Relaxed structures: Fe2Cr3O8

In Fe2Cr3O8, every O atom was replaced by S or Se. Each began in the structure of Fe2Cr3O8, and the atoms and the lattice relaxed within its symmetry.

Fe2Cr3O8 (R3m), spin-polarized, relaxed in PBEsol (VASP):
{"group": "R3m", "cell": {"a": 5.8, "c": 13.879}, "sites": [["Cr", "9b", 0.0069, 0.5034, 0.1257], ["Fe", "3a", 0, 0, 0.0024], ["Fe", "3a", 0, 0, 0.621], ["O", "3a", 0, 0, 0.3905], ["O", "3a", 0, 0, 0.8662], ["O", "9b", 0.0297, 0.5148, 0.3767], ["O", "9b", 0.1865, 0.3729, 0.2042]]}

Fe2Cr3O8 (R3m), spin-polarized, relaxed in optB88-vdW (SIESTA):
{"group": "R3m", "cell": {"a": 5.858, "c": 14.019}, "sites": [["Cr", "9b", 0.0079, 0.504, 0.1257], ["Fe", "3a", 0, 0, 0.0015], ["Fe", "3a", 0, 0, 0.6209], ["O", "3a", 0, 0, 0.3896], ["O", "3a", 0, 0, 0.8656], ["O", "9b", 0.0297, 0.5149, 0.3768], ["O", "9b", 0.1864, 0.3727, 0.205]]}

Fe2Cr3Se8 (R3m), spin-polarized, relaxed in optB88-vdW (SIESTA):
{"group": "R3m", "cell": {"a": 7.363, "c": 17.808}, "sites": [["Cr", "9b", 0.0114, 0.5057, 0.1263], ["Fe", "3a", 0, 0, 0.0013], ["Fe", "3a", 0, 0, 0.6184], ["Se", "3a", 0, 0, 0.3791], ["Se", "3a", 0, 0, 0.8684], ["Se", "9b", 0.0207, 0.5104, 0.3769], ["Se", "9b", 0.1736, 0.3471, 0.2077]]}
